Relaxed structures: Sn6C5Ge

Hydrostatic pressure was applied to Sn6C5Ge. The atoms and the lattice relaxed at each pressure.

Sn6C5Ge (P3m1), unstable to distortion according to a learned potential, relaxed in LDA (VASP):
{"group": "P3m1", "cell": {"a": 3.587, "c": 18.493}, "sites": [["C", "1a", 0, 0, 0.0114], ["C", "1a", 0, 0, 0.478], ["C", "1b", "1/3", "2/3", 0.1669], ["C", "1c", "2/3", "1/3", 0.3225], ["C", "1c", "2/3", "1/3", 0.8556], ["Ge", "1b", "1/3", "2/3", 0.6754], ["Sn", "1a", 0, 0, 0.129], ["Sn", "1a", 0, 0, 0.5951], ["Sn", "1b", "1/3", "2/3", 0.2843], ["Sn", "1b", "1/3", "2/3", 0.8181], ["Sn", "1c", "2/3", "1/3", 0.4397], ["Sn", "1c", "2/3", "1/3", 0.9739]]}

Sn6C5Ge (P3m1), at 2 GPa, relaxed in LDA (VASP):
{"group": "P3m1", "cell": {"a": 3.567, "c": 18.402}, "sites": [["C", "1a", 0, 0, 0.0113], ["C", "1a", 0, 0, 0.4781], ["C", "1b", "1/3", "2/3", 0.1669], ["C", "1c", "2/3", "1/3", 0.3225], ["C", "1c", "2/3", "1/3", 0.8555], ["Ge", "1b", "1/3", "2/3", 0.6759], ["Sn", "1a", 0, 0, 0.129], ["Sn", "1a", 0, 0, 0.5952], ["Sn", "1b", "1/3", "2/3", 0.2843], ["Sn", "1b", "1/3", "2/3", 0.8178], ["Sn", "1c", "2/3", "1/3", 0.4398], ["Sn", "1c", "2/3", "1/3", 0.9737]]}

Sn6C5Ge (P3m1), at 4 GPa, relaxed in LDA (VASP):
{"group": "P3m1", "cell": {"a": 3.547, "c": 18.316}, "sites": [["C", "1a", 0, 0, 0.0113], ["C", "1a", 0, 0, 0.4782], ["C", "1b", "1/3", "2/3", 0.1668], ["C", "1c", "2/3", "1/3", 0.3225], ["C", "1c", "2/3", "1/3", 0.8554], ["Ge", "1b", "1/3", "2/3", 0.6762], ["Sn", "1a", 0, 0, 0.1289], ["Sn", "1a", 0, 0, 0.5953], ["Sn", "1b", "1/3", "2/3", 0.2842], ["Sn", "1b", "1/3", "2/3", 0.8176], ["Sn", "1c", "2/3", "1/3", 0.4399], ["Sn", "1c", "2/3", "1/3", 0.9736]]}

Sn6C5Ge (P3m1), at 8 GPa, relaxed in LDA (VASP):
{"group": "P3m1", "cell": {"a": 3.512, "c": 18.178}, "sites": [["C", "1a", 0, 0, 0.0112], ["C", "1a", 0, 0, 0.4782], ["C", "1b", "1/3", "2/3", 0.1668], ["C", "1c", "2/3", "1/3", 0.3225], ["C", "1c", "2/3", "1/3", 0.8554], ["Ge", "1b", "1/3", "2/3", 0.6769], ["Sn", "1a", 0, 0, 0.1288], ["Sn", "1a", 0, 0, 0.5953], ["Sn", "1b", "1/3", "2/3", 0.2842], ["Sn", "1b", "1/3", "2/3", 0.8174], ["Sn", "1c", "2/3", "1/3", 0.4398], ["Sn", "1c", "2/3", "1/3", 0.9734]]}
